Relaxed structures: ScGaAl2N4

In ScGaAl2N4, one Ga atom in 4 was replaced by Si, Zn or Cd. All runs used one cell of 32 atoms, in which the atoms and the lattice relaxed.

Zn substituting for Ga in ScGaAl2N4 (Pm), 1 in 4, spin-polarized, relaxed in r2SCAN:
32
Lattice="-5.1705 0 5.5305 5.2056 0 5.5633 5.188 6.4684 0.0164" pbc="T T T"
Sc 2.582 3.232 1.901
N 4.711 6.46 1.863
Al -0.01 1.617 2.803
Al 5.219 4.848 2.811
N 1.849 1.617 2.869
N 1.904 4.878 2.856
Ga -2.585 1.617 4.626
N -0.609 1.617 4.634
N 4.595 4.843 4.641
Ga 7.808 4.824 4.645
Ga 2.62 4.879 4.629
Zn 2.653 1.617 4.667
N 4.686 1.617 4.658
N 1.882 3.288 5.43
N 7.07 6.415 5.446
N -3.248 0.004 5.477
Al 0.001 3.238 5.504
Al 5.229 3.226 5.537
N 7.128 3.23 5.509
Al 5.189 6.464 5.521
Sc -2.588 0.002 7.432
N -0.441 0.006 7.392
Sc 2.594 0.005 7.363
N -0.441 3.228 7.392
Sc 2.594 3.229 7.363
N 4.729 3.242 7.409
Al 0.068 1.617 8.359
N 1.95 1.617 8.393
N 1.922 4.825 8.403
Al 5.237 4.855 8.358
N 4.612 4.86 10.188
Al 0.058 0.008 11.067

Cd substituting for Ga in ScGaAl2N4 (Pm), 1 in 4, spin-polarized, relaxed in r2SCAN:
32
Lattice="-5.2391 0 5.5988 5.2424 0 5.6021 5.2407 6.4768 0.0016" pbc="T T T"
N 4.758 6.453 1.849
Sc 2.593 3.242 1.87
N 1.833 1.619 2.741
Al -0.012 1.619 2.798
Al 5.263 4.844 2.826
N 1.898 4.858 2.895
Ga -2.612 1.619 4.651
N -0.605 1.619 4.667
Cd 2.663 1.619 4.718
N 4.865 1.619 4.682
N 4.613 4.84 4.666
Ga 7.873 4.838 4.657
Ga 2.632 4.877 4.656
N -3.284 0.006 5.503
N 7.198 3.233 5.506
Al 5.298 3.249 5.581
Al -0.04 3.262 5.586
N 1.824 3.431 5.607
N 7.065 6.284 5.608
Al 0.057 6.466 5.579
Al 5.201 6.453 5.588
N 4.76 3.262 7.449
N -0.5 0.011 7.477
N -0.5 3.227 7.477
Sc 2.617 3.261 7.473
Sc 2.595 6.473 7.47
Sc 7.858 6.454 7.474
Al 0.07 1.619 8.413
Al 5.264 4.871 8.426
N 1.956 1.619 8.455
N 1.899 4.857 8.496
N 4.615 4.875 10.266

Cd substituting for Ga in ScGaAl2N4 (Pm), 1 in 4, spin-polarized, relaxed in PBEsol:
32
Lattice="-5.2283 0 5.5957 5.2258 0 5.5936 5.2271 6.4757 -0.0011" pbc="T T T"
N 4.741 6.452 1.845
Sc 2.585 3.241 1.87
N 1.833 1.619 2.745
Al -0.02 1.619 2.799
Al 5.244 4.842 2.818
N 1.898 4.86 2.885
Ga -2.607 1.619 4.65
N -0.609 1.619 4.663
Cd 2.653 1.619 4.72
N 4.846 1.619 4.672
N 4.601 4.84 4.657
Ga 7.852 4.838 4.651
Ga 2.625 4.876 4.652
N -3.272 0.007 5.506
N 7.182 3.231 5.503
Al 5.278 3.249 5.571
Al -0.044 3.26 5.579
N 1.823 3.425 5.599
N 7.05 6.289 5.598
Al 0.051 6.465 5.572
Al 5.183 6.453 5.578
N 4.74 3.261 7.439
N -0.512 0.012 7.467
N -0.512 3.226 7.467
Sc 2.608 3.258 7.459
Sc 2.584 6.472 7.465
Sc 7.835 6.456 7.458
Al 0.059 1.619 8.402
N 1.953 1.619 8.441
Al 5.243 4.872 8.413
N 1.897 4.853 8.48
N 4.6 4.874 10.252
